Relaxed structures: Ag2CdSiSe2Te2

In Ag2CdSiSe2Te2, every Ag atom was replaced by Na, Cu or Au. Each began in the structure of Ag2CdSiSe2Te2, and the atoms and the lattice relaxed within its symmetry.

Ag2CdSiSe2Te2 (C2), relaxed in PBEsol:
{"group": "C2", "cell": {"a": 13.419, "b": 6.041, "c": 6.014, "beta": 115.31}, "sites": [["Ag", "4c", 0.2496, 0.9904, 0.2803], ["Cd", "2a", 0, 0.508, 0], ["Se", "4c", 0.1139, 0.2361, 0.3797], ["Si", "2b", 0, 0.0324, 0.5], ["Te", "4c", 0.1279, 0.785, 0.8448]]}

Ag2CdSiSe2Te2 (C2), relaxed in HISS+SOC:
{"group": "C2", "cell": {"a": 13.74, "b": 6.048, "c": 6.015, "beta": 114.85}, "sites": [["Ag", "4c", 0.2498, 0.9988, 0.2793], ["Cd", "2a", 0, 0.499, 0], ["Se", "4c", 0.11, 0.2333, 0.384], ["Si", "2b", 0, 0.028, 0.5], ["Te", "4c", 0.1227, 0.786, 0.8434]]}

Na2CdSiSe2Te2 (C2), relaxed in r2SCAN:
{"group": "C2", "cell": {"a": 13.853, "b": 5.338, "c": 6.293, "beta": 102.76}, "sites": [["Cd", "2a", 0, 0.5523, 0], ["Na", "4c", 0.2373, 0.8566, 0.285], ["Se", "4c", 0.1055, 0.2778, 0.3274], ["Si", "2b", 0, 0.0757, 0.5], ["Te", "4c", 0.125, 0.8333, 0.7805]]}

Cu2CdSiSe2Te2 (C2), relaxed in PBEsol:
{"group": "C2", "cell": {"a": 12.618, "b": 5.897, "c": 5.883, "beta": 116.51}, "sites": [["Cd", "2a", 0, 0.4931, 0], ["Cu", "4c", 0.25, 0.9998, 0.2764], ["Se", "4c", 0.1311, 0.238, 0.4008], ["Si", "2b", 0, 0.0307, 0.5], ["Te", "4c", 0.1383, 0.782, 0.8637]]}

Na2CdSiSe2Te2 (C2), held on the lattice of Ag2CdSiSe2Te2, relaxed in PBEsol:
{"group": "C2", "cell": {"a": 13.419, "b": 6.041, "c": 6.014, "beta": 115.31}, "sites": [["Cd", "2a", 0, 0.5721, 0], ["Na", "4c", 0.2379, 0.9388, 0.3119], ["Se", "4c", 0.0924, 0.2414, 0.3259], ["Si", "2b", 0, 0.0517, 0.5], ["Te", "4c", 0.1343, 0.7896, 0.8089]]}

Na2CdSiSe2Te2 (C2), held on the lattice of Ag2CdSiSe2Te2, relaxed in r2SCAN:
{"group": "C2", "cell": {"a": 13.668, "b": 6.082, "c": 6.041, "beta": 114.91}, "sites": [["Cd", "2a", 0, 0.5518, 0], ["Na", "4c", 0.2421, 0.9565, 0.3078], ["Se", "4c", 0.0954, 0.2378, 0.3423], ["Si", "2b", 0, 0.0439, 0.5], ["Te", "4c", 0.1296, 0.7896, 0.8155]]}

Na2CdSiSe2Te2 (C2), held on the lattice of Ag2CdSiSe2Te2, relaxed in HISS+SOC:
{"group": "C2", "cell": {"a": 13.739, "b": 6.047, "c": 6.016, "beta": 114.85}, "sites": [["Cd", "2a", 0, 0.5413, 0], ["Na", "4c", 0.2437, 0.9648, 0.3059], ["Se", "4c", 0.0962, 0.2368, 0.3492], ["Si", "2b", 0, 0.0403, 0.5], ["Te", "4c", 0.1263, 0.7893, 0.8185]]}
